Orthorhombic Cs3KRb2O6 from first principles

Cs3KRb2O6 was modelled from CsRbS2 (Imm2) by replacing 33.3% of the Rb by K in an ordered pattern, then replacing S by O.

How was it computed?
GPAW relaxed the cell in PBEsol, with GPAW's PBE PAW data sets, plane waves to 800 eV, Gaussian smearing of 0.02 eV. That geometry also served for the hybrid HSE06 (VASP). A copy was also relaxed with the machine-learned potential SevenNet-l3i5.

Computing times, on virtual CPUs of a shared Intel Xeon server
Method | k-points | One run
PBEsol (GPAW) | 4×4×4 | 6 min on 4 CPUs
r2SCAN (VASP) | 4×4×4 | not given
mTASK (VASP) | 4×4×4 | not given
B1WC (VASP) | 3×3×3 | not given
HSE06 (VASP) | 3×3×3 | not given
SevenNet-l3i5 | n/a | under 1 s on 1 CPU
One run is the wall time to compute the 12-atom cell from scratch, at fixed geometry with those k-points, plus any analysis of its bands, orbitals and charges, which differs between methods.

What does the calculation predict?
Method | Band gap (eV) | Formation energy (eV/atom) | Volume per atom (Å³) | Bulk modulus (GPa)
PBEsol | 1.77 | −1.075 | 23.27 | n/a
HSE06 | 3.32 | n/a | n/a | n/a
SevenNet-l3i5 | n/a | −1.016 | 25.24 | 17

In PBEsol the gap is indirect; the valence edge is mainly O p. mTASK in the program VASP disagrees on the band gap, giving 4.69 eV.

What is known of its stability?
At 0 K, SevenNet-l3i5 finds no imaginary vibration in a supercell of 24 atoms.

Where are the atoms?
The crystal is orthorhombic (Imm2). Its primitive cell in extended XYZ format, in Å:
12
Lattice="0 -6.2036 0 0 0 7.191 -6.2586 -3.1018 3.5955" pbc="T T T"
O 0 -3.847 1.915
O -2.044 -6.949 5.483
O -4.215 -3.847 9.079
O 0 -2.357 1.915
O -2.044 -5.459 5.483
O -4.215 -2.357 9.079
K 0 0 3.985
Rb -2.094 -3.102 7.425
Rb -4.164 -6.204 3.829
Cs 0 0 0.25
Cs -2.095 -3.102 3.765
Cs -4.164 -6.204 7.361

Cs has 6 O at 2.89 to 2.93 Å; K has 4 O at 2.64 Å; Rb has 6 O at 2.79 to 3.05 Å.